Relaxed structures: SnTeS4

In SnTeS4, every Sn atom was replaced by Si or Zr. Each began in the structure of SnTeS4, and the atoms and the lattice relaxed within its symmetry.

SnTeS4 (P2/m), relaxed in HSE06+D3(BJ) (VASP):
{"group": "P2/m", "cell": {"a": 5.717, "b": 3.677, "c": 6.383, "beta": 90.21}, "sites": [["S", "2m", 0.2637, 0, 0.677], ["S", "2n", 0.2561, 0.5, 0.1578], ["Sn", "1a", 0, 0, 0], ["Te", "1f", 0, 0.5, 0.5]]}

SiTeS4 (P2/m), relaxed in rev-vdW-DF2 (Quantum ESPRESSO):
{"group": "P2/m", "cell": {"a": 5.842, "b": 3.508, "c": 6.345, "beta": 91.23}, "sites": [["S", "2m", 0.2522, 0, 0.2908], ["S", "2n", 0.2332, 0.5, 0.8669], ["Si", "1a", 0, 0, 0], ["Te", "1f", 0, 0.5, 0.5]]}

SiTeS4 (P2/m), relaxed in HSE06+D3(BJ) (VASP):
{"group": "P2/m", "cell": {"a": 5.667, "b": 3.439, "c": 6.21, "beta": 91.14}, "sites": [["S", "2m", 0.2542, 0, 0.2923], ["S", "2n", 0.2339, 0.5, 0.8658], ["Si", "1a", 0, 0, 0], ["Te", "1f", 0, 0.5, 0.5]]}

ZrTeS4 (P2/m), relaxed in rev-vdW-DF2 (Quantum ESPRESSO):
{"group": "P2/m", "cell": {"a": 5.785, "b": 3.731, "c": 6.582, "beta": 90.46}, "sites": [["S", "2m", 0.2581, 0, 0.3222], ["S", "2n", 0.251, 0.5, 0.8405], ["Te", "1f", 0, 0.5, 0.5], ["Zr", "1a", 0, 0, 0]]}

ZrTeS4 (P2/m), relaxed in HSE06+D3(BJ) (VASP):
{"group": "P2/m", "cell": {"a": 5.614, "b": 3.671, "c": 6.472, "beta": 90.61}, "sites": [["S", "2m", 0.2595, 0, 0.3256], ["S", "2n", 0.2548, 0.5, 0.8381], ["Te", "1f", 0, 0.5, 0.5], ["Zr", "1a", 0, 0, 0]]}
